Computed properties of Mg3Zn5S7Se (P3m1)

The starting structure is that of ZnS (P6_3mc), with 3/8 of the Zn replaced by Mg and 1/8 of the S replaced by Se in one ordered arrangement.

VASP relaxed the cell in PBEsol, with PBE PAW potentials (Mg, S, Zn, Se), a 450 eV cutoff, Gaussian smearing of 0.02 eV. That geometry also served for the hybrid HSE06@PBE (GPAW). A copy was also relaxed with the machine-learned potential PET-OMat-S.

Computing times, on virtual CPUs of a shared server
Method | k-points | One run
PBEsol (VASP) | 7×7×1 | not given
r2SCAN (VASP) | 7×7×1 | not given
HSE06@PBE (GPAW) | 4×4×1 | 4.3 min on 4 CPUs
PET-OMat-S | n/a | under 1 s on 1 CPU
One run is the wall time to compute the 16-atom cell from scratch, at fixed geometry with those k-points, plus any analysis of its bands, orbitals and charges, which differs between methods.

The formation energy's elemental references include the S8 molecule.

The crystal is trigonal (P3m1). Its primitive cell in extended XYZ format, in Å:
16
Lattice="0 -3.3651 1.9428 0 3.3651 1.9428 -25.4812 0 0" pbc="T T T"
Mg -3.204 -1.122 1.943
Mg -6.523 1.122 1.943
Mg -18.993 1.122 1.943
S -12.04 0 0
S -5.646 -1.122 1.943
S -8.973 1.122 1.943
S -2.336 1.122 1.943
S -18.132 -1.122 1.943
S -21.445 1.122 1.943
S -15.083 1.122 1.943
Zn -9.713 0 0
Zn -0.024 1.122 1.943
Zn -22.178 0 0
Zn -15.811 -1.122 1.943
Zn -12.758 1.122 1.943
Se -24.62 0 0

Band gap (eV): PBEsol gives 1.68, HSE06@PBE gives 2.84
Formation energy (eV/atom): PBEsol gives −1.005, PET-OMat-S gives −1.019
Volume per atom (Å³): PBEsol gives 20.82, PET-OMat-S gives 21.70
Bulk modulus (GPa): PET-OMat-S gives 61

In PBEsol the gap is direct; the valence edge is mainly Se p; the conduction edge is mainly Zn s and S s.

At 0 K, PBEsol finds no imaginary vibration at the zone centre.